La2PtAu (P4/mmm)

La2PtAu was derived from Ca2PtAu (P4/mmm) by replacing Ca by La.

We optimised the atoms and lattice with plane-wave r2SCAN in our DFT code, keeping the symmetry. For comparison we relaxed it with the hybrid HSE06 (our DFT code).

Computing times, on virtual CPUs of a shared AMD EPYC server
Method | k-points | One run
r2SCAN (our DFT code) | 10×10×5 | 31 s on 1 CPU
SCAN (VASP) | 10×10×5 | not given
TM (VASP) | 10×10×5 | not given
HSE06 (our DFT code) | 8×8×4 | 48 s on 2 CPUs
HISS (our DFT code) | 8×8×4 | 52 s on 2 CPUs
One run is the wall time to compute the 4-atom cell from scratch, at fixed geometry with those k-points, plus any analysis of its bands, orbitals and charges, which differs between methods.

A machine-learned potential finds that this structure, once disturbed, distorts and gains at least 100 meV per atom. The plasma energy is the unscreened one, from the bands' slopes on the Fermi surface, which was sampled on a fine grid of its own, and not on the k-mesh. It is not the plasmon's energy, which is shifted by transitions between bands. Among metals that have been measured, Drude fits to optical data mostly come within 10% of such values for simple and noble metals. They are up to about 40% lower for transition metals and their compounds, and lower still for strongly correlated ones. The mean over directions is a root mean square. Spin-orbit coupling can matter with Au and Pt: in tests on metals with 5d elements, it lowered the plasma energy by 5% typically and 17% at most. The product ρλ of resistivity and mean free path follows from the Fermi surface alone, which was sampled on a fine grid of its own, and not on the k-mesh. It assumes one mean free path λ for all electrons, and gives neither ρ nor λ by itself. The smaller it is, the less resistivity a thin film's or wire's surfaces add. As a guide to real films it is rough: among metals that have been measured, fits to resistivity against thickness match it for some, and are larger for most, at times tenfold. The mean over directions is a harmonic one. Spin-orbit coupling can matter with Au and Pt: in tests on W and Pt, it raised ρλ by 10 to 25%. HSE06 tends to make a metal's bands too wide and its moments too large, so a GGA is often nearer to measurement.

Formation energy (eV/atom): r2SCAN gives −0.991, HSE06 gives −0.980
Volume per atom (Å³): r2SCAN gives 25.61, HSE06 gives 25.73
Drude plasma energy (mean over directions), in eV: r2SCAN gives 5.64
Resistivity times mean free path, ρλ (mean over directions), in 10⁻¹⁶ Ω m²: r2SCAN gives 9.34

It has no band gap in r2SCAN, and the states at the Fermi level are mainly La d. It has none in HSE06 or HISS either. PBEsol in the program GPAW has no result, as it didn't converge within the allowed steps. WC in the program GPAW has no result, as it didn't converge within the allowed steps.

At 0 K, PBEsol in our DFT code finds no imaginary vibration at the zone centre, though the machine-learned potential PET-OMat-S finds a vibration that is very soft or unstable.

data_La2PtAu
_symmetry_space_group_name_H-M 'P4/mmm'
_symmetry_Int_Tables_number 123
_cell_length_a 3.708
_cell_length_b 3.708
_cell_length_c 7.449
_cell_angle_alpha 90
_cell_angle_beta 90
_cell_angle_gamma 90
loop_
_atom_site_label
_atom_site_fract_x
_atom_site_fract_y
_atom_site_fract_z
La1 0 0 0.237
Pt1 0.5 0.5 0
Au1 0.5 0.5 0.5